Relaxed structures: MgHg4STe4

A uniaxial stress strained MgHg4STe4 along [001]. Positive strain is tensile. Indices refer to the conventional cell of the ordered crystal (Imm2). On the tetragonal axes of the simpler crystal in which Mg and Hg aren't told apart, [001] is of the type <001>. The atoms and the rest of the lattice relaxed, so that the only stress is the imposed one.

MgHg4STe4 (Imm2), relaxed in N12 (VASP):
{"group": "Imm2", "cell": {"a": 4.535, "b": 4.564, "c": 31.413}, "sites": [["Hg", "2a", 0, 0, 0.0875], ["Hg", "2a", 0, 0, 0.3012], ["Hg", "2a", 0, 0, 0.694], ["Hg", "2a", 0, 0, 0.9081], ["Mg", "2a", 0, 0, 0.5113], ["S", "2b", 0, 0.5, 0.0445], ["Te", "2b", 0, 0.5, 0.2474], ["Te", "2b", 0, 0.5, 0.4612], ["Te", "2b", 0, 0.5, 0.6404], ["Te", "2b", 0, 0.5, 0.8544]]}

MgHg4STe4 (Imm2), relaxed in HSE06 (our DFT code):
{"group": "Imm2", "cell": {"a": 4.542, "b": 4.55, "c": 31.601}, "sites": [["Hg", "2a", 0, 0, 0.0887], ["Hg", "2a", 0, 0, 0.301], ["Hg", "2a", 0, 0, 0.6945], ["Hg", "2a", 0, 0, 0.9073], ["Mg", "2a", 0, 0, 0.5109], ["S", "2b", 0, 0.5, 0.0456], ["Te", "2b", 0, 0.5, 0.2473], ["Te", "2b", 0, 0.5, 0.4599], ["Te", "2b", 0, 0.5, 0.641], ["Te", "2b", 0, 0.5, 0.8537]]}

MgHg4STe4 (Imm2), relaxed in HISS (our DFT code):
{"group": "Imm2", "cell": {"a": 4.518, "b": 4.521, "c": 31.407}, "sites": [["Hg", "2b", 0, 0.5, 0.089], ["Hg", "2b", 0, 0.5, 0.3009], ["Hg", "2b", 0, 0.5, 0.6946], ["Hg", "2b", 0, 0.5, 0.907], ["Mg", "2b", 0, 0.5, 0.511], ["S", "2a", 0, 0, 0.0461], ["Te", "2a", 0, 0, 0.2472], ["Te", "2a", 0, 0, 0.4595], ["Te", "2a", 0, 0, 0.6412], ["Te", "2a", 0, 0, 0.8534]]}

MgHg4STe4 (Imm2), relaxed in PBEsol+D3 (SIESTA):
{"group": "Imm2", "cell": {"a": 4.538, "b": 4.547, "c": 30.178}, "sites": [["Hg", "2a", 0, 0, 0.0911], ["Hg", "2a", 0, 0, 0.3067], ["Hg", "2a", 0, 0, 0.699], ["Hg", "2a", 0, 0, 0.9143], ["Mg", "2a", 0, 0, 0.4868], ["S", "2b", 0, 0.5, 0.4548], ["Te", "2b", 0, 0.5, 0.038], ["Te", "2b", 0, 0.5, 0.2532], ["Te", "2b", 0, 0.5, 0.6455], ["Te", "2b", 0, 0.5, 0.8606]]}

MgHg4STe4 (Imm2), -1% uniaxial strain along [001], relaxed in r2SCAN (our DFT code):
{"group": "Imm2", "cell": {"a": 4.568, "b": 4.593, "c": 31.206}, "sites": [["Hg", "2b", 0, 0.5, 0.0877], ["Hg", "2b", 0, 0.5, 0.301], ["Hg", "2b", 0, 0.5, 0.694], ["Hg", "2b", 0, 0.5, 0.9078], ["Mg", "2b", 0, 0.5, 0.5114], ["S", "2a", 0, 0, 0.0451], ["Te", "2a", 0, 0, 0.2473], ["Te", "2a", 0, 0, 0.4609], ["Te", "2a", 0, 0, 0.6406], ["Te", "2a", 0, 0, 0.8541]]}

MgHg4STe4 (Imm2), -1% uniaxial strain along [001], relaxed in PBEsol (our DFT code):
{"group": "Imm2", "cell": {"a": 4.547, "b": 4.554, "c": 30.817}, "sites": [["Hg", "2a", 0, 0, 0.0878], ["Hg", "2a", 0, 0, 0.3009], ["Hg", "2a", 0, 0, 0.6941], ["Hg", "2a", 0, 0, 0.9075], ["Mg", "2a", 0, 0, 0.5118], ["S", "2b", 0, 0.5, 0.0457], ["Te", "2b", 0, 0.5, 0.2472], ["Te", "2b", 0, 0.5, 0.4604], ["Te", "2b", 0, 0.5, 0.6407], ["Te", "2b", 0, 0.5, 0.8539]]}

MgHg4STe4 (Imm2), -1% uniaxial strain along [001], relaxed in N12 (VASP):
{"group": "Imm2", "cell": {"a": 4.551, "b": 4.582, "c": 31.099}, "sites": [["Hg", "2b", 0, 0.5, 0.0872], ["Hg", "2b", 0, 0.5, 0.3012], ["Hg", "2b", 0, 0.5, 0.6939], ["Hg", "2b", 0, 0.5, 0.9083], ["Mg", "2b", 0, 0.5, 0.5116], ["S", "2a", 0, 0, 0.0444], ["Te", "2a", 0, 0, 0.2473], ["Te", "2a", 0, 0, 0.4614], ["Te", "2a", 0, 0, 0.6402], ["Te", "2a", 0, 0, 0.8545]]}

MgHg4STe4 (Imm2), -1% uniaxial strain along [001], relaxed in HSE06 (our DFT code):
{"group": "Imm2", "cell": {"a": 4.559, "b": 4.568, "c": 31.28}, "sites": [["Hg", "2b", 0, 0.5, 0.0884], ["Hg", "2b", 0, 0.5, 0.301], ["Hg", "2b", 0, 0.5, 0.6944], ["Hg", "2b", 0, 0.5, 0.9075], ["Mg", "2b", 0, 0.5, 0.5112], ["S", "2a", 0, 0, 0.0455], ["Te", "2a", 0, 0, 0.2472], ["Te", "2a", 0, 0, 0.4602], ["Te", "2a", 0, 0, 0.6408], ["Te", "2a", 0, 0, 0.8538]]}

MgHg4STe4 (Imm2), -1% uniaxial strain along [001], relaxed in HISS (our DFT code):
{"group": "Imm2", "cell": {"a": 4.535, "b": 4.539, "c": 31.086}, "sites": [["Hg", "2a", 0, 0, 0.0887], ["Hg", "2a", 0, 0, 0.3009], ["Hg", "2a", 0, 0, 0.6945], ["Hg", "2a", 0, 0, 0.9072], ["Mg", "2a", 0, 0, 0.5113], ["S", "2b", 0, 0.5, 0.0459], ["Te", "2b", 0, 0.5, 0.2472], ["Te", "2b", 0, 0.5, 0.4598], ["Te", "2b", 0, 0.5, 0.641], ["Te", "2b", 0, 0.5, 0.8535]]}

MgHg4STe4 (Imm2), -1% uniaxial strain along [001], relaxed in PBEsol+D3 (SIESTA):
{"group": "Imm2", "cell": {"a": 4.555, "b": 4.567, "c": 29.871}, "sites": [["Hg", "2a", 0, 0, 0.0908], ["Hg", "2a", 0, 0, 0.3068], ["Hg", "2a", 0, 0, 0.6989], ["Hg", "2a", 0, 0, 0.9146], ["Mg", "2a", 0, 0, 0.4865], ["S", "2b", 0, 0.5, 0.455], ["Te", "2b", 0, 0.5, 0.0377], ["Te", "2b", 0, 0.5, 0.2533], ["Te", "2b", 0, 0.5, 0.6455], ["Te", "2b", 0, 0.5, 0.8609]]}

MgHg4STe4 (Imm2), -2% uniaxial strain along [001], relaxed in r2SCAN (our DFT code):
{"group": "Imm2", "cell": {"a": 4.585, "b": 4.612, "c": 30.891}, "sites": [["Hg", "2a", 0, 0, 0.0875], ["Hg", "2a", 0, 0, 0.301], ["Hg", "2a", 0, 0, 0.6939], ["Hg", "2a", 0, 0, 0.908], ["Mg", "2a", 0, 0, 0.5117], ["S", "2b", 0, 0.5, 0.045], ["Te", "2b", 0, 0.5, 0.2472], ["Te", "2b", 0, 0.5, 0.4611], ["Te", "2b", 0, 0.5, 0.6404], ["Te", "2b", 0, 0.5, 0.8542]]}

MgHg4STe4 (Imm2), -2% uniaxial strain along [001], relaxed in PBEsol (our DFT code):
{"group": "Imm2", "cell": {"a": 4.564, "b": 4.572, "c": 30.505}, "sites": [["Hg", "2b", 0, 0.5, 0.0875], ["Hg", "2b", 0, 0.5, 0.3009], ["Hg", "2b", 0, 0.5, 0.694], ["Hg", "2b", 0, 0.5, 0.9077], ["Mg", "2b", 0, 0.5, 0.5121], ["S", "2a", 0, 0, 0.0455], ["Te", "2a", 0, 0, 0.2472], ["Te", "2a", 0, 0, 0.4607], ["Te", "2a", 0, 0, 0.6404], ["Te", "2a", 0, 0, 0.854]]}

MgHg4STe4 (Imm2), -2% uniaxial strain along [001], relaxed in N12 (VASP):
{"group": "Imm2", "cell": {"a": 4.567, "b": 4.601, "c": 30.785}, "sites": [["Hg", "2b", 0, 0.5, 0.087], ["Hg", "2b", 0, 0.5, 0.3012], ["Hg", "2b", 0, 0.5, 0.6937], ["Hg", "2b", 0, 0.5, 0.9085], ["Mg", "2b", 0, 0.5, 0.5118], ["S", "2a", 0, 0, 0.0442], ["Te", "2a", 0, 0, 0.2473], ["Te", "2a", 0, 0, 0.4617], ["Te", "2a", 0, 0, 0.64], ["Te", "2a", 0, 0, 0.8546]]}

MgHg4STe4 (Imm2), -2% uniaxial strain along [001], relaxed in HSE06 (our DFT code):
{"group": "Imm2", "cell": {"a": 4.576, "b": 4.587, "c": 30.964}, "sites": [["Hg", "2a", 0, 0, 0.0881], ["Hg", "2a", 0, 0, 0.301], ["Hg", "2a", 0, 0, 0.6943], ["Hg", "2a", 0, 0, 0.9077], ["Mg", "2a", 0, 0, 0.5114], ["S", "2b", 0, 0.5, 0.0454], ["Te", "2b", 0, 0.5, 0.2472], ["Te", "2b", 0, 0.5, 0.4605], ["Te", "2b", 0, 0.5, 0.6406], ["Te", "2b", 0, 0.5, 0.8539]]}

MgHg4STe4 (Imm2), -2% uniaxial strain along [001], relaxed in HISS (our DFT code):
{"group": "Imm2", "cell": {"a": 4.552, "b": 4.557, "c": 30.772}, "sites": [["Hg", "2b", 0, 0.5, 0.0884], ["Hg", "2b", 0, 0.5, 0.3009], ["Hg", "2b", 0, 0.5, 0.6944], ["Hg", "2b", 0, 0.5, 0.9074], ["Mg", "2b", 0, 0.5, 0.5115], ["S", "2a", 0, 0, 0.0458], ["Te", "2a", 0, 0, 0.2471], ["Te", "2a", 0, 0, 0.4601], ["Te", "2a", 0, 0, 0.6408], ["Te", "2a", 0, 0, 0.8537]]}

MgHg4STe4 (Imm2), -2% uniaxial strain along [001], relaxed in PBEsol+D3 (SIESTA):
{"group": "Imm2", "cell": {"a": 4.574, "b": 4.586, "c": 29.569}, "sites": [["Hg", "2b", 0, 0.5, 0.0905], ["Hg", "2b", 0, 0.5, 0.307], ["Hg", "2b", 0, 0.5, 0.6988], ["Hg", "2b", 0, 0.5, 0.915], ["Mg", "2b", 0, 0.5, 0.4862], ["S", "2a", 0, 0, 0.4552], ["Te", "2a", 0, 0, 0.0373], ["Te", "2a", 0, 0, 0.2533], ["Te", "2a", 0, 0, 0.6453], ["Te", "2a", 0, 0, 0.8612]]}

MgHg4STe4 (Imm2), -3% uniaxial strain along [001], relaxed in r2SCAN (our DFT code):
{"group": "Imm2", "cell": {"a": 4.603, "b": 4.63, "c": 30.576}, "sites": [["Hg", "2a", 0, 0, 0.0872], ["Hg", "2a", 0, 0, 0.3011], ["Hg", "2a", 0, 0, 0.6938], ["Hg", "2a", 0, 0, 0.9082], ["Mg", "2a", 0, 0, 0.5119], ["S", "2b", 0, 0.5, 0.0448], ["Te", "2b", 0, 0.5, 0.2472], ["Te", "2b", 0, 0.5, 0.4614], ["Te", "2b", 0, 0.5, 0.6402], ["Te", "2b", 0, 0.5, 0.8543]]}

MgHg4STe4 (Imm2), -3% uniaxial strain along [001], relaxed in PBEsol (our DFT code):
{"group": "Imm2", "cell": {"a": 4.582, "b": 4.591, "c": 30.194}, "sites": [["Hg", "2b", 0, 0.5, 0.0872], ["Hg", "2b", 0, 0.5, 0.301], ["Hg", "2b", 0, 0.5, 0.6938], ["Hg", "2b", 0, 0.5, 0.908], ["Mg", "2b", 0, 0.5, 0.5124], ["S", "2a", 0, 0, 0.0453], ["Te", "2a", 0, 0, 0.2471], ["Te", "2a", 0, 0, 0.461], ["Te", "2a", 0, 0, 0.6402], ["Te", "2a", 0, 0, 0.8541]]}

MgHg4STe4 (Imm2), -3% uniaxial strain along [001], relaxed in N12 (VASP):
{"group": "Imm2", "cell": {"a": 4.583, "b": 4.62, "c": 30.471}, "sites": [["Hg", "2b", 0, 0.5, 0.0866], ["Hg", "2b", 0, 0.5, 0.3012], ["Hg", "2b", 0, 0.5, 0.6935], ["Hg", "2b", 0, 0.5, 0.9087], ["Mg", "2b", 0, 0.5, 0.5121], ["S", "2a", 0, 0, 0.0441], ["Te", "2a", 0, 0, 0.2472], ["Te", "2a", 0, 0, 0.4621], ["Te", "2a", 0, 0, 0.6398], ["Te", "2a", 0, 0, 0.8547]]}

MgHg4STe4 (Imm2), -3% uniaxial strain along [001], relaxed in HSE06 (our DFT code):
{"group": "Imm2", "cell": {"a": 4.593, "b": 4.606, "c": 30.648}, "sites": [["Hg", "2a", 0, 0, 0.0878], ["Hg", "2a", 0, 0, 0.3011], ["Hg", "2a", 0, 0, 0.6941], ["Hg", "2a", 0, 0, 0.9079], ["Mg", "2a", 0, 0, 0.5117], ["S", "2b", 0, 0.5, 0.0452], ["Te", "2b", 0, 0.5, 0.2471], ["Te", "2b", 0, 0.5, 0.4608], ["Te", "2b", 0, 0.5, 0.6404], ["Te", "2b", 0, 0.5, 0.854]]}

MgHg4STe4 (Imm2), -3% uniaxial strain along [001], relaxed in HISS (our DFT code):
{"group": "Imm2", "cell": {"a": 4.569, "b": 4.576, "c": 30.458}, "sites": [["Hg", "2b", 0, 0.5, 0.0881], ["Hg", "2b", 0, 0.5, 0.301], ["Hg", "2b", 0, 0.5, 0.6942], ["Hg", "2b", 0, 0.5, 0.9076], ["Mg", "2b", 0, 0.5, 0.5117], ["S", "2a", 0, 0, 0.0456], ["Te", "2a", 0, 0, 0.2471], ["Te", "2a", 0, 0, 0.4604], ["Te", "2a", 0, 0, 0.6406], ["Te", "2a", 0, 0, 0.8538]]}

MgHg4STe4 (Imm2), -3% uniaxial strain along [001], relaxed in PBEsol+D3 (SIESTA):
{"group": "Imm2", "cell": {"a": 4.593, "b": 4.605, "c": 29.268}, "sites": [["Hg", "2b", 0, 0.5, 0.0903], ["Hg", "2b", 0, 0.5, 0.3072], ["Hg", "2b", 0, 0.5, 0.6988], ["Hg", "2b", 0, 0.5, 0.9154], ["Mg", "2b", 0, 0.5, 0.4859], ["S", "2a", 0, 0, 0.4555], ["Te", "2a", 0, 0, 0.037], ["Te", "2a", 0, 0, 0.2534], ["Te", "2a", 0, 0, 0.6451], ["Te", "2a", 0, 0, 0.8615]]}

MgHg4STe4 (Imm2), -3% uniaxial strain along [001], other dimensions held, relaxed in r2SCAN (our DFT code):
{"group": "Imm2", "cell": {"a": 4.551, "b": 4.574, "c": 30.576}, "sites": [["Hg", "2b", 0, 0.5, 0.0871], ["Hg", "2b", 0, 0.5, 0.3011], ["Hg", "2b", 0, 0.5, 0.6938], ["Hg", "2b", 0, 0.5, 0.9082], ["Mg", "2b", 0, 0.5, 0.5119], ["S", "2a", 0, 0, 0.0447], ["Te", "2a", 0, 0, 0.2472], ["Te", "2a", 0, 0, 0.4614], ["Te", "2a", 0, 0, 0.6402], ["Te", "2a", 0, 0, 0.8544]]}

MgHg4STe4 (Imm2), -3% uniaxial strain along [001], other dimensions held, relaxed in PBEsol (our DFT code):
{"group": "Imm2", "cell": {"a": 4.53, "b": 4.536, "c": 30.194}, "sites": [["Hg", "2a", 0, 0, 0.087], ["Hg", "2a", 0, 0, 0.301], ["Hg", "2a", 0, 0, 0.6938], ["Hg", "2a", 0, 0, 0.908], ["Mg", "2a", 0, 0, 0.5124], ["S", "2b", 0, 0.5, 0.0452], ["Te", "2b", 0, 0.5, 0.2471], ["Te", "2b", 0, 0.5, 0.4611], ["Te", "2b", 0, 0.5, 0.6402], ["Te", "2b", 0, 0.5, 0.8542]]}

MgHg4STe4 (Imm2), -3% uniaxial strain along [001], other dimensions held, relaxed in N12 (VASP):
{"group": "Imm2", "cell": {"a": 4.535, "b": 4.564, "c": 30.471}, "sites": [["Hg", "2a", 0, 0, 0.0865], ["Hg", "2a", 0, 0, 0.3012], ["Hg", "2a", 0, 0, 0.6935], ["Hg", "2a", 0, 0, 0.9087], ["Mg", "2a", 0, 0, 0.5121], ["S", "2b", 0, 0.5, 0.044], ["Te", "2b", 0, 0.5, 0.2472], ["Te", "2b", 0, 0.5, 0.4621], ["Te", "2b", 0, 0.5, 0.6398], ["Te", "2b", 0, 0.5, 0.8548]]}

MgHg4STe4 (Imm2), -3% uniaxial strain along [001], other dimensions held, relaxed in HSE06 (our DFT code):
{"group": "Imm2", "cell": {"a": 4.543, "b": 4.55, "c": 30.648}, "sites": [["Hg", "2a", 0, 0, 0.0876], ["Hg", "2a", 0, 0, 0.3011], ["Hg", "2a", 0, 0, 0.6941], ["Hg", "2a", 0, 0, 0.9079], ["Mg", "2a", 0, 0, 0.5117], ["S", "2b", 0, 0.5, 0.0451], ["Te", "2b", 0, 0.5, 0.2472], ["Te", "2b", 0, 0.5, 0.4609], ["Te", "2b", 0, 0.5, 0.6404], ["Te", "2b", 0, 0.5, 0.8541]]}

MgHg4STe4 (Imm2), -3% uniaxial strain along [001], other dimensions held, relaxed in HISS (our DFT code):
{"group": "Imm2", "cell": {"a": 4.518, "b": 4.521, "c": 30.458}, "sites": [["Hg", "2a", 0, 0, 0.0879], ["Hg", "2a", 0, 0, 0.301], ["Hg", "2a", 0, 0, 0.6942], ["Hg", "2a", 0, 0, 0.9077], ["Mg", "2a", 0, 0, 0.5118], ["S", "2b", 0, 0.5, 0.0455], ["Te", "2b", 0, 0.5, 0.2471], ["Te", "2b", 0, 0.5, 0.4605], ["Te", "2b", 0, 0.5, 0.6406], ["Te", "2b", 0, 0.5, 0.8538]]}

MgHg4STe4 (Imm2), -3% uniaxial strain along [001], other dimensions held, relaxed in PBEsol+D3 (SIESTA):
{"group": "Imm2", "cell": {"a": 4.539, "b": 4.548, "c": 29.268}, "sites": [["Hg", "2b", 0, 0.5, 0.0902], ["Hg", "2b", 0, 0.5, 0.3072], ["Hg", "2b", 0, 0.5, 0.6988], ["Hg", "2b", 0, 0.5, 0.9155], ["Mg", "2b", 0, 0.5, 0.4859], ["S", "2a", 0, 0, 0.4557], ["Te", "2a", 0, 0, 0.0369], ["Te", "2a", 0, 0, 0.2534], ["Te", "2a", 0, 0, 0.6451], ["Te", "2a", 0, 0, 0.8615]]}
